Relaxed structures: ScGaO3

Hydrostatic pressure was applied to ScGaO3. The atoms and the lattice relaxed at each pressure.

ScGaO3 (R3c), at 2.5 GPa, relaxed in PBE (ABINIT):
{"group": "R3c", "cell": {"a": 5.197, "c": 13.839}, "sites": [["Ga", "6a", 0, 0, 0.1445], ["O", "18b", 0.0219, 0.3773, 0.4157], ["Sc", "6a", 0, 0, 0.3583]]}

ScGaO3 (R3c), at 5 GPa, relaxed in PBE (ABINIT):
{"group": "R3c", "cell": {"a": 5.179, "c": 13.746}, "sites": [["Ga", "6a", 0, 0, 0.1448], ["O", "18b", 0.0219, 0.378, 0.4154], ["Sc", "6a", 0, 0, 0.3589]]}

ScGaO3 (R3c), at 7.5 GPa, relaxed in PBE (ABINIT):
{"group": "R3c", "cell": {"a": 5.162, "c": 13.657}, "sites": [["Ga", "6a", 0, 0, 0.355], ["O", "18b", 0.0454, 0.3552, 0.9182], ["Sc", "6a", 0, 0, 0.1405]]}

ScGaO3 (R3c), at 10 GPa, relaxed in PBE (ABINIT):
{"group": "R3c", "cell": {"a": 5.147, "c": 13.571}, "sites": [["Ga", "6a", 0, 0, 0.1451], ["O", "18b", 0.0218, 0.3793, 0.4149], ["Sc", "6a", 0, 0, 0.3601]]}
